Trigonal Sn5Ge7Si4 from first principles

The starting structure is that of Ge (P6_3/mmc), with 1/4 of the Ge replaced by Si and 5/16 of the Ge replaced by Sn in one ordered arrangement.

Method
PBEsol: plane-wave DFT (GPAW), gave the structure
PET-OMAD-S: machine-learned potential, relaxed for itself

Computing times, on virtual CPUs of a shared server
Method | k-points | One run
PBEsol (GPAW) | 7×7×1 | 3.4 min on 4 CPUs
rSCAN (VASP) | 7×7×1 | not given
PET-OMAD-S | n/a | under 1 s on 1 CPU
One run is the wall time to compute the 16-atom cell from scratch, at fixed geometry with those k-points, plus any analysis of its bands, orbitals and charges, which differs between methods.

Structure
The crystal is trigonal, P3m1 (No. 156), with a = 4.143 Å, c = 27.427 Å. Its sites are Si 1a (0, 0, 0.2951), 1c (2/3, 1/3, 0.3185), 1b (1/3, 2/3, 0.0908), 1a (0, 0, 0.7864); Ge 1a (0, 0, 0.2072), 1a (0, 0, 0.4496), 1a (0, 0, 0.0659), 1b (1/3, 2/3, 0.1795), 1a (0, 0, 0.6987), 1a (0, 0, 0.5385), 1b (1/3, 2/3, 0.6710); Sn 1c (2/3, 1/3, 0.4137), 1a (0, 0, 0.9698), 1c (2/3, 1/3, 0.8194), 1c (2/3, 1/3, 0.9217), 1b (1/3, 2/3, 0.5742).

Properties
Method | Formation energy (eV/atom) | Volume per atom (Å³) | Bulk modulus (GPa)
PBEsol | 0.107 | 25.48 | n/a
PET-OMAD-S | 0.097 | 25.43 | 58

It has no band gap in PBEsol.

Stability
At 0 K, PET-OMAD-S finds a vibration that is very soft or unstable. In PBEsol it is unstable against its elements.